Relaxed structures: AuZn5

Films of AuZn5 were cut with (001), (010) or (100) faces. Each has the bulk's composition, and bare surfaces. Indices refer to the conventional cell of the ordered crystal (P21/m). On the cubic axes of the simpler crystal in which Zn and Au aren't told apart, (001) is of the type {110}, (010) is of the type {110} and (100) is of the type {100}. The in-plane lattice was held at the bulk's, and all atoms relaxed.

The (001) surface of AuZn5 (P21/m), 11.3 Å film, relaxed in r2SCAN:
24
Lattice="3.9177 0 0 0 7.9954 0 0 0 22.8716" pbc="T T F"
Zn 2.117 4.697 6.519
Zn 2.117 7.296 6.519
Au 2.117 1.999 6.614
Zn 0.158 0.606 7.718
Zn 0.158 3.392 7.718
Zn 0.155 5.997 7.777
Zn 2.115 1.999 9.305
Zn 2.114 4.669 9.317
Zn 2.114 7.324 9.317
Zn 0.157 0.668 10.635
Zn 0.157 3.329 10.635
Au 0.158 5.997 10.781
Au 2.116 1.999 12.09
Zn 2.116 4.666 12.236
Zn 2.116 7.327 12.236
Zn 0.159 0.671 13.555
Zn 0.159 3.327 13.555
Zn 0.159 5.997 13.567
Zn 2.119 1.999 15.094
Zn 2.115 4.604 15.153
Zn 2.115 7.389 15.153
Au 0.157 5.997 16.257
Zn 0.156 0.699 16.353
Zn 0.156 3.299 16.353

The (001) surface of AuZn5 (P21/m), 11.3 Å film, relaxed in PBEsol:
24
Lattice="3.8894 0 0 0 8.0023 0 0 0 22.8716" pbc="T T F"
Zn 2.102 4.697 6.546
Zn 2.102 7.306 6.546
Au 2.102 2.001 6.654
Zn 0.157 0.605 7.753
Zn 0.157 3.396 7.753
Zn 0.156 6.002 7.817
Zn 2.101 2.001 9.324
Zn 2.102 4.672 9.332
Zn 2.102 7.332 9.332
Zn 0.157 0.667 10.651
Zn 0.157 3.334 10.651
Au 0.156 6.002 10.787
Au 2.101 2.001 12.085
Zn 2.1 4.668 12.221
Zn 2.1 7.336 12.221
Zn 0.155 0.67 13.54
Zn 0.155 3.331 13.54
Zn 0.156 6.002 13.547
Zn 2.101 2.001 15.055
Zn 2.1 4.606 15.119
Zn 2.1 7.398 15.119
Au 0.155 6.002 16.217
Zn 0.155 0.696 16.325
Zn 0.155 3.305 16.325

The (100) surface of AuZn5 (P21/m), 7.7 Å film, relaxed in r2SCAN:
24
Lattice="7.9954 0 0 0 5.7374 0 0 0 18.8375" pbc="T T F"
Zn 5.997 4.622 6.544
Zn 0.694 1.711 6.557
Zn 3.303 1.711 6.557
Zn 0.678 4.713 6.553
Zn 3.32 4.713 6.553
Au 5.997 1.795 6.677
Zn 4.64 3.252 8.442
Zn 7.353 3.252 8.442
Zn 1.999 0.344 8.547
Zn 4.63 0.307 8.457
Zn 7.363 0.307 8.457
Au 1.999 3.202 8.477
Zn 5.997 4.634 10.291
Zn 0.643 1.726 10.396
Zn 3.355 1.726 10.396
Au 5.997 1.776 10.361
Zn 0.632 4.671 10.381
Zn 3.365 4.671 10.381
Au 1.999 3.183 12.16
Zn 4.676 0.266 12.285
Zn 7.317 0.266 12.285
Zn 1.999 0.357 12.294
Zn 4.692 3.268 12.28
Zn 7.301 3.268 12.28

The (100) surface of AuZn5 (P21/m), 7.7 Å film, relaxed in PBEsol:
24
Lattice="8.0023 0 0 0 5.6554 0 0 0 18.8375" pbc="T T F"
Zn 0.654 4.617 6.519
Zn 3.347 4.617 6.519
Zn 6.002 4.571 6.521
Zn 0.666 1.709 6.567
Zn 3.335 1.709 6.567
Au 6.002 1.784 6.692
Zn 2.001 0.333 8.477
Zn 4.641 0.294 8.466
Zn 7.362 0.294 8.466
Au 2.001 3.172 8.462
Zn 4.654 3.218 8.481
Zn 7.35 3.218 8.481
Zn 0.652 1.69 10.356
Zn 3.349 1.69 10.356
Au 6.002 1.736 10.376
Zn 0.64 4.613 10.371
Zn 3.361 4.613 10.371
Zn 6.002 4.574 10.36
Au 2.001 3.124 12.145
Zn 2.001 0.336 12.316
Zn 4.655 0.291 12.318
Zn 7.348 0.291 12.318
Zn 4.667 3.198 12.27
Zn 7.336 3.198 12.27
